Relaxed structures: Zn4Se3Te

In Zn4Se3Te, one Te atom in 4 was replaced by S, I or Bi. All runs used one cell of 32 atoms, in which the atoms and the lattice relaxed.

Zn4Se3Te (Pmm2), relaxed in r2SCAN+D3(BJ)-ATM:
{"group": "Pmm2", "cell": {"a": 4.112, "b": 8.21, "c": 5.685}, "sites": [["Se", "1a", 0, 0, 0.2523], ["Se", "2h", 0.5, 0.2471, 0.7394], ["Te", "1b", 0, 0.5, 0.2893], ["Zn", "1c", 0.5, 0, 0.9999], ["Zn", "1d", 0.5, 0.5, 0.9903], ["Zn", "2g", 0, 0.2473, 0.9947]]}

S substituting for Te in Zn4Se3Te (Pmm2), 1 in 4, relaxed in r2SCAN+D3(BJ):
{"group": "Fmm2", "cell": {"a": 16.348, "b": 16.352, "c": 11.11}, "sites": [["S", "4a", 0, 0, 0.6382], ["Se", "8b", 0.25, 0.25, 0.1198], ["Se", "8d", 0.2468, 0, 0.618], ["Se", "16e", 0.1261, 0.1238, 0.3824], ["Se", "16e", 0.1269, 0.125, 0.8824], ["Te", "4a", 0, 0, 0.1005], ["Te", "8c", 0, 0.2466, 0.6015], ["Zn", "8c", 0, 0.1224, 0.7545], ["Zn", "8c", 0, 0.1258, 0.2537], ["Zn", "8d", 0.1243, 0, 0.7509], ["Zn", "8d", 0.1274, 0, 0.25], ["Zn", "16e", 0.1264, 0.2497, 0.2525], ["Zn", "16e", 0.25, 0.1247, 0.2487]]}

S substituting for Te in Zn4Se3Te (Pmm2), 1 in 4, relaxed in rVV10:
{"group": "Fmm2", "cell": {"a": 16.676, "b": 16.679, "c": 11.027}, "sites": [["S", "4a", 0, 0, 0.6319], ["Se", "8b", 0.25, 0.25, 0.1149], ["Se", "8d", 0.2473, 0, 0.6127], ["Se", "16e", 0.1266, 0.1241, 0.3884], ["Se", "16e", 0.1267, 0.1246, 0.8858], ["Te", "4a", 0, 0, 0.0986], ["Te", "8c", 0, 0.2473, 0.5977], ["Zn", "8c", 0, 0.1222, 0.7522], ["Zn", "8c", 0, 0.1257, 0.2564], ["Zn", "8d", 0.1243, 0, 0.7482], ["Zn", "8d", 0.1276, 0, 0.2521], ["Zn", "16e", 0.1266, 0.2495, 0.2526], ["Zn", "16e", 0.2499, 0.1246, 0.2484]]}

S substituting for Te in Zn4Se3Te (Pmm2), 1 in 4, relaxed in r2SCAN+D3(BJ)-ATM:
{"group": "Fmm2", "cell": {"a": 16.356, "b": 16.36, "c": 11.288}, "sites": [["S", "4a", 0, 0, 0.6414], ["Se", "8b", 0.25, 0.25, 0.1218], ["Se", "8d", 0.2464, 0, 0.6205], ["Se", "16e", 0.1257, 0.1238, 0.3798], ["Se", "16e", 0.127, 0.1253, 0.8813], ["Te", "4a", 0, 0, 0.1011], ["Te", "8c", 0, 0.246, 0.6029], ["Zn", "8c", 0, 0.1226, 0.7554], ["Zn", "8c", 0, 0.1259, 0.252], ["Zn", "8d", 0.1242, 0, 0.7524], ["Zn", "8d", 0.1273, 0, 0.2491], ["Zn", "16e", 0.1263, 0.2498, 0.2522], ["Zn", "16e", 0.25, 0.1248, 0.7491]]}

I substituting for Te in Zn4Se3Te (Pmm2), 1 in 4, relaxed in r2SCAN+D3(BJ):
{"group": "Fmm2", "cell": {"a": 16.77, "b": 16.964, "c": 10.572}, "sites": [["I", "4a", 0, 0, 0.6157], ["Se", "8b", 0.25, 0.25, 0.114], ["Se", "8d", 0.2482, 0, 0.6172], ["Se", "16e", 0.1269, 0.1243, 0.3804], ["Se", "16e", 0.1285, 0.1262, 0.8848], ["Te", "4a", 0, 0, 0.0981], ["Te", "8c", 0, 0.2479, 0.6014], ["Zn", "8c", 0, 0.1248, 0.2514], ["Zn", "8c", 0, 0.1346, 0.7721], ["Zn", "8d", 0.1274, 0, 0.2495], ["Zn", "8d", 0.1376, 0, 0.7715], ["Zn", "16e", 0.1286, 0.2483, 0.2504], ["Zn", "16e", 0.2486, 0.1263, 0.2423]]}

I substituting for Te in Zn4Se3Te (Pmm2), 1 in 4, relaxed in rVV10:
{"group": "Fmm2", "cell": {"a": 17.161, "b": 17.27, "c": 10.564}, "sites": [["I", "4a", 0, 0, 0.6103], ["Se", "8b", 0.25, 0.25, 0.1087], ["Se", "8d", 0.2485, 0, 0.6124], ["Se", "16e", 0.1274, 0.1249, 0.3851], ["Se", "16e", 0.1282, 0.1257, 0.8886], ["Te", "4a", 0, 0, 0.0967], ["Te", "8c", 0, 0.2479, 0.5982], ["Zn", "8c", 0, 0.125, 0.2534], ["Zn", "8c", 0, 0.1346, 0.7731], ["Zn", "8d", 0.1276, 0, 0.2503], ["Zn", "8d", 0.1383, 0, 0.7702], ["Zn", "16e", 0.1289, 0.2484, 0.2491], ["Zn", "16e", 0.2484, 0.1264, 0.2422]]}

I substituting for Te in Zn4Se3Te (Pmm2), 1 in 4, relaxed in r2SCAN+D3(BJ)-ATM:
{"group": "Fmm2", "cell": {"a": 16.744, "b": 16.971, "c": 10.768}, "sites": [["I", "4a", 0, 0, 0.6171], ["Se", "8b", 0.25, 0.25, 0.1164], ["Se", "8d", 0.2479, 0, 0.6198], ["Se", "16e", 0.1266, 0.1243, 0.3784], ["Se", "16e", 0.1282, 0.1263, 0.8832], ["Te", "4a", 0, 0, 0.0994], ["Te", "8c", 0, 0.2478, 0.6027], ["Zn", "8c", 0, 0.1247, 0.2503], ["Zn", "8c", 0, 0.1347, 0.7709], ["Zn", "8d", 0.1272, 0, 0.2495], ["Zn", "8d", 0.1375, 0, 0.7721], ["Zn", "16e", 0.1284, 0.2483, 0.2506], ["Zn", "16e", 0.2487, 0.1263, 0.2429]]}

Bi substituting for Te in Zn4Se3Te (Pmm2), 1 in 4, spin-polarized, relaxed in r2SCAN+D3(BJ):
{"group": "Fmm2", "cell": {"a": 16.189, "b": 16.443, "c": 11.385}, "sites": [["Bi", "4a", 0, 0, 0.9178], ["Se", "8b", 0.25, 0.25, 0.3753], ["Se", "8c", 0, 0.2491, 0.3774], ["Se", "16e", 0.1244, 0.1282, 0.6153], ["Se", "16e", 0.1249, 0.1258, 0.1203], ["Te", "4a", 0, 0, 0.3973], ["Te", "8d", 0.2427, 0, 0.8923], ["Zn", "8c", 0, 0.1215, 0.7557], ["Zn", "8c", 0, 0.1261, 0.251], ["Zn", "8d", 0.1173, 0, 0.7343], ["Zn", "8d", 0.1266, 0, 0.2456], ["Zn", "16e", 0.1238, 0.2492, 0.749], ["Zn", "16e", 0.2482, 0.1266, 0.7458]]}

Bi substituting for Te in Zn4Se3Te (Pmm2), 1 in 4, spin-polarized, relaxed in rVV10:
{"group": "Fmm2", "cell": {"a": 16.541, "b": 16.774, "c": 11.286}, "sites": [["Bi", "4a", 0, 0, 0.9229], ["Se", "8b", 0.25, 0.25, 0.3802], ["Se", "8c", 0, 0.2493, 0.3824], ["Se", "16e", 0.1245, 0.1261, 0.1155], ["Se", "16e", 0.1253, 0.1282, 0.6101], ["Te", "4a", 0, 0, 0.4013], ["Te", "8d", 0.2438, 0, 0.8963], ["Zn", "8c", 0, 0.1209, 0.7559], ["Zn", "8c", 0, 0.1266, 0.2516], ["Zn", "8d", 0.1173, 0, 0.7348], ["Zn", "8d", 0.1263, 0, 0.2452], ["Zn", "16e", 0.1237, 0.2487, 0.7494], ["Zn", "16e", 0.2485, 0.1267, 0.7457]]}

Bi substituting for Te in Zn4Se3Te (Pmm2), 1 in 4, spin-polarized, relaxed in r2SCAN+D3(BJ)-ATM:
{"group": "Fmm2", "cell": {"a": 16.199, "b": 16.456, "c": 11.563}, "sites": [["Bi", "4a", 0, 0, 0.9163], ["Se", "8b", 0.25, 0.25, 0.3728], ["Se", "8c", 0, 0.249, 0.3751], ["Se", "16e", 0.1243, 0.1279, 0.6173], ["Se", "16e", 0.1249, 0.1254, 0.1221], ["Te", "4a", 0, 0, 0.3957], ["Te", "8d", 0.2426, 0, 0.8908], ["Zn", "8c", 0, 0.1213, 0.7561], ["Zn", "8c", 0, 0.1259, 0.2509], ["Zn", "8d", 0.1172, 0, 0.735], ["Zn", "8d", 0.1266, 0, 0.2462], ["Zn", "16e", 0.1237, 0.2493, 0.7484], ["Zn", "16e", 0.2481, 0.1264, 0.7457]]}
